Mg4MnCoO6 (C2/m)

Mg4MnCoO6 was derived from Mg2MnO3 (P-3m1) by replacing 50% of the Mn by Co in an ordered pattern.

How was it computed?
r2SCAN: meta-GGA DFT, gave the structure
HSE06: hybrid DFT, relaxed for itself
PBEsol: plane-wave DFT, relaxed for itself

Computing times, on virtual CPUs of a shared AMD EPYC server
Method | k-points | One run
r2SCAN | 11×11×11 | 2.7 min on 4 CPUs
PBEsol | 11×11×11 | 2.9 min on 2 CPUs
r2SCAN+rVV10 | 11×11×11 | 2.8 min on 4 CPUs
HSE06 | 5×5×5 | 1.9 min on 4 CPUs
HSE12s | 5×5×5 | 3.2 min on 4 CPUs
PBEsol+DMFT (w2dynamics) | 12×8×12 | not given
One run is the wall time to compute the 12-atom cell from scratch, at fixed geometry with those k-points, plus any analysis of its bands, orbitals and charges, which differs between methods. Semilocal runs correct the energies, forces and stresses of HSE06 and HSE12s for a coarse k-mesh, and a single run's time leaves them out. DMFT's k-points and times are for primitive cells, which can have fewer atoms, and one run covers its bands and all the iterations of its loop.

The formation energy's elemental references include antiferromagnetic fcc Mn. The HSE06 k-mesh is coarse, which can put its gap about 0.05 eV off. Bulk Mg4MnCoO6 was computed with parallel spins. At its relaxed geometry under PBEsol, the lower of two antiparallel starts ends within 15 meV per magnetic atom, so the true order is left open.

What does the calculation predict?
Property | r2SCAN | HSE06 | PBEsol
Band gap (eV) | 0.58 | 3.20 | 0.00
Formation energy (eV/atom) | −2.462 | −2.424 | −2.132
Spin moment per atom (μB) | 0.67 | 0.67 | 0.61
Volume per atom (Å³) | 9.60 | 9.61 | 9.44

In r2SCAN the valence edge is mainly Mn d and O p; the conduction edge is mainly Co d. The hybrid HSE12s in a DFT program disagrees on the band gap, giving 4.47 eV. Dynamical mean-field theory (PBEsol+DMFT in w2dynamics; U = 8.1 eV and J = 0.88 eV on Co d; U = 6.8 eV and J = 0.76 eV on Mn d; a static U of 8 eV on O p) describes the paramagnet at 600 K. Such results depend on U and J, and a gap is typically 0.6 eV off. The paramagnet is an insulator, whose states are 82% Co and Mn d just below the gap and 84% just above. It has a gap of about 4.5 eV and unscreened d moments of up to 4.8 μB.

What is known of its stability?
At 0 K, r2SCAN finds it unstable, with imaginary vibration at the zone centre (down to 99i cm⁻¹), though PBEsol finds no imaginary vibration at the zone centre.

Where are the atoms?
data_Mg4MnCoO6
_symmetry_space_group_name_H-M 'C2/m'
_symmetry_Int_Tables_number 12
_cell_length_a 15.641
_cell_length_b 2.996
_cell_length_c 5.195
_cell_angle_alpha 90
_cell_angle_beta 108.9
_cell_angle_gamma 90
loop_
_atom_site_label
_atom_site_fract_x
_atom_site_fract_y
_atom_site_fract_z
O1 0.2503 0 0.2485
O2 0.4132 0 0.0711
O3 0.0895 0 0.4226
Mg1 0.8318 0 0.1628
Mg2 0.332 0 0.6642
Co1 0 0 0
Mn1 0 0.5 0.5